Relaxed structures: Ti4Ni2O

In Ti4Ni2O, one Ti atom in 16 (16-fold site) was replaced by Mn or Mo. All runs used one cell of 28 atoms, in which the atoms and the lattice relaxed.

Ti4Ni2O (Fd-3m), spin-polarized, relaxed in PBEsol:
{"group": "Fd-3m", "origin": 2, "cell": {"a": 11.182}, "sites": [["Ni", "32e", 0.0388, 0.0388, 0.2112], ["O", "16d", 0, 0, 0.5], ["Ti", "16c", 0, 0, 0], ["Ti", "48f", 0.0577, 0.375, 0.875]]}

Ti4Ni2O (Fd-3m), spin-polarized, relaxed in HSE12s (doubtful):
{"group": "Fd-3m", "origin": 2, "cell": {"a": 11.283}, "sites": [["Ni", "32e", 0.0442, 0.0442, 0.2058], ["O", "16d", 0, 0, 0.5], ["Ti", "16c", 0, 0, 0], ["Ti", "48f", 0.0584, 0.375, 0.875]]}

Mn substituting for Ti (16-fold site) in Ti4Ni2O (Fd-3m), 1 in 16, spin-polarized, relaxed in PBEsol:
{"group": "Imm2", "cell": {"a": 7.857, "b": 7.927, "c": 11.165}, "sites": [["Mn", "2b", 0, 0.5, 0.0488], ["Ni", "4c", 0.1715, 0.5, 0.6625], ["Ni", "4c", 0.1722, 0, 0.5842], ["Ni", "4d", 0, 0.1734, 0.417], ["Ni", "4d", 0, 0.332, 0.8359], ["O", "4c", 0.2492, 0.5, 0.3773], ["O", "4d", 0, 0.2437, 0.1267], ["Ti", "2a", 0, 0, 0.1848], ["Ti", "2a", 0, 0, 0.8217], ["Ti", "2b", 0, 0.5, 0.437], ["Ti", "4c", 0.2465, 0, 0.3729], ["Ti", "4d", 0, 0.2471, 0.6292], ["Ti", "8e", 0.1792, 0.3219, 0.2481], ["Ti", "8e", 0.1826, 0.1869, 0.0009]]}

Mn substituting for Ti (16-fold site) in Ti4Ni2O (Fd-3m), 1 in 16, spin-polarized, relaxed in r2SCAN (doubtful):
{"group": "Imm2", "cell": {"a": 7.942, "b": 8.025, "c": 11.226}, "sites": [["Mn", "2b", 0, 0.5, 0.9504], ["Ni", "4c", 0.1625, 0.5, 0.3349], ["Ni", "4c", 0.1711, 0, 0.417], ["Ni", "4d", 0, 0.1679, 0.5806], ["Ni", "4d", 0, 0.3371, 0.1653], ["O", "4c", 0.2495, 0.5, 0.6234], ["O", "4d", 0, 0.2396, 0.8729], ["Ti", "2a", 0, 0, 0.1806], ["Ti", "2a", 0, 0, 0.8155], ["Ti", "2b", 0, 0.5, 0.5647], ["Ti", "4c", 0.2445, 0, 0.6287], ["Ti", "4d", 0, 0.2467, 0.3719], ["Ti", "8e", 0.1813, 0.3185, 0.7511], ["Ti", "8e", 0.1836, 0.185, 0.9988]]}

Mn substituting for Ti (16-fold site) in Ti4Ni2O (Fd-3m), 1 in 16, spin-polarized, relaxed in HSE06 (doubtful):
{"group": "Imm2", "cell": {"a": 7.949, "b": 8.036, "c": 11.225}, "sites": [["Mn", "2b", 0, 0.5, 0.9491], ["Ni", "4c", 0.1628, 0.5, 0.3323], ["Ni", "4c", 0.1649, 0, 0.4183], ["Ni", "4d", 0, 0.1632, 0.5809], ["Ni", "4d", 0, 0.3393, 0.1663], ["O", "4c", 0.2499, 0.5, 0.6229], ["O", "4d", 0, 0.239, 0.8729], ["Ti", "2a", 0, 0, 0.1827], ["Ti", "2a", 0, 0, 0.8178], ["Ti", "2b", 0, 0.5, 0.564], ["Ti", "4c", 0.2448, 0, 0.6288], ["Ti", "4d", 0, 0.2489, 0.3733], ["Ti", "8e", 0.1816, 0.3187, 0.7504], ["Ti", "8e", 0.1839, 0.1841, 0.9984]]}

Mn substituting for Ti (16-fold site) in Ti4Ni2O (Fd-3m), 1 in 16, spin-polarized, relaxed in HSE12s (doubtful):
{"group": "Imm2", "cell": {"a": 7.992, "b": 8.068, "c": 11.372}, "sites": [["Mn", "2b", 0, 0.5, 0.9503], ["Ni", "4c", 0.1636, 0, 0.4177], ["Ni", "4c", 0.1651, 0.5, 0.3326], ["Ni", "4d", 0, 0.1645, 0.5771], ["Ni", "4d", 0, 0.34, 0.1667], ["O", "4c", 0.2494, 0, 0.1235], ["O", "4d", 0, 0.237, 0.8721], ["Ti", "2a", 0, 0, 0.1832], ["Ti", "2a", 0, 0, 0.8199], ["Ti", "2b", 0, 0.5, 0.5686], ["Ti", "4c", 0.2469, 0, 0.6239], ["Ti", "4d", 0, 0.2422, 0.3684], ["Ti", "8e", 0.1829, 0.3204, 0.7526], ["Ti", "8e", 0.1857, 0.1851, 0.0009]]}

Mo substituting for Ti (16-fold site) in Ti4Ni2O (Fd-3m), 1 in 16, spin-polarized, relaxed in PBEsol:
{"group": "Imm2", "cell": {"a": 7.897, "b": 7.93, "c": 11.153}, "sites": [["Mo", "2b", 0, 0.5, 0.4303], ["Ni", "4c", 0.1731, 0.5, 0.6655], ["Ni", "4c", 0.1737, 0, 0.588], ["Ni", "4d", 0, 0.1582, 0.4156], ["Ni", "4d", 0, 0.3235, 0.8337], ["O", "4c", 0.2451, 0, 0.8757], ["O", "4d", 0, 0.2501, 0.1246], ["Ti", "2a", 0, 0, 0.1828], ["Ti", "2a", 0, 0, 0.8131], ["Ti", "2b", 0, 0.5, 0.067], ["Ti", "4c", 0.2455, 0.5, 0.8749], ["Ti", "4d", 0, 0.2535, 0.6196], ["Ti", "8e", 0.1792, 0.3167, 0.2527], ["Ti", "8e", 0.1833, 0.1823, 0.0002]]}

Mo substituting for Ti (16-fold site) in Ti4Ni2O (Fd-3m), 1 in 16, spin-polarized, relaxed in r2SCAN (doubtful):
{"group": "Imm2", "cell": {"a": 7.968, "b": 7.984, "c": 11.228}, "sites": [["Mo", "2b", 0, 0.5, 0.5696], ["Ni", "4c", 0.1648, 0, 0.4138], ["Ni", "4c", 0.1719, 0.5, 0.3294], ["Ni", "4d", 0, 0.156, 0.586], ["Ni", "4d", 0, 0.3303, 0.1694], ["O", "4c", 0.2447, 0, 0.1245], ["O", "4d", 0, 0.2503, 0.8753], ["Ti", "2a", 0, 0, 0.1867], ["Ti", "2a", 0, 0, 0.8158], ["Ti", "2b", 0, 0.5, 0.9319], ["Ti", "4c", 0.2448, 0.5, 0.1217], ["Ti", "4d", 0, 0.2568, 0.3818], ["Ti", "8e", 0.1815, 0.3168, 0.7484], ["Ti", "8e", 0.1836, 0.1814, 0.9997]]}
